Computed properties of Hf4CrAlN2 (P-6m2)

This crystal was modelled from Zr4CrAlN2 (P-6m2; itself made from Zr2AlN by substitution) by replacing Zr by Hf.

We optimised the atoms and lattice with plane-wave PBEsol in Quantum ESPRESSO, keeping the symmetry. We then ran the hybrid HSE06 (VASP) on the result. For comparison we relaxed it with the machine-learned potential MACE-MPA-0.

Computing times, on virtual CPUs of a shared Intel Xeon server
Method | k-points | One run
PBEsol (Quantum ESPRESSO) | 13×13×3 | 2.4 min on 8 CPUs
r2SCAN (VASP) | 13×13×3 | not given
r2SCAN-L (VASP) | 13×13×3 | not given
HSE06 (VASP) | 14×14×4 | not given
MACE-MPA-0 | n/a | under 1 s on 1 CPU
One run is the wall time to compute the 8-atom cell from scratch, at fixed geometry with those k-points, plus any analysis of its bands, orbitals and charges, which differs between methods. HSE06 (VASP) takes its exact exchange from every second k-point along each axis.

The properties listed below are for a state without spin. Of similar compositions that were left so, about one in seven turned out to have a magnetic state that lies lower, so the missing moment may come from the set-up. HSE06 tends to make a metal's bands too wide and its moments too large, so a GGA is often nearer to measurement. The density of states is a broadened average over interpolated bands, and can be 20% or more from the value at the Fermi level itself.

The crystal is hexagonal, P-6m2 (No. 187), with a = 3.128 Å, c = 14.037 Å. Its sites are N 2g (0, 0, 0.2550); Al 1e (2/3, 1/3, 0); Cr 1d (1/3, 2/3, 1/2); Hf 2i (2/3, 1/3, 0.3500), 2h (1/3, 2/3, 0.1634).

Property | Method and value
Formation energy (eV/atom) | PBEsol gives −0.913, MACE-MPA-0 gives −0.860
Volume per atom (Å³) | PBEsol gives 14.87, MACE-MPA-0 gives 15.32
Bulk modulus (GPa) | MACE-MPA-0 gives 128
Density of states at E_F (states/eV per atom) | PBEsol gives 1.02, HSE06 gives 0.46

It has no band gap in PBEsol, and the states at the Fermi level are mainly Cr d and Hf d. It has none in HSE06 either. PBEsol+DMFT in the program w2dynamics has no result, as its moments came out too far above those with which the cell was relaxed.

At 0 K, MACE-MPA-0 finds no imaginary vibration in a supercell of 32 atoms.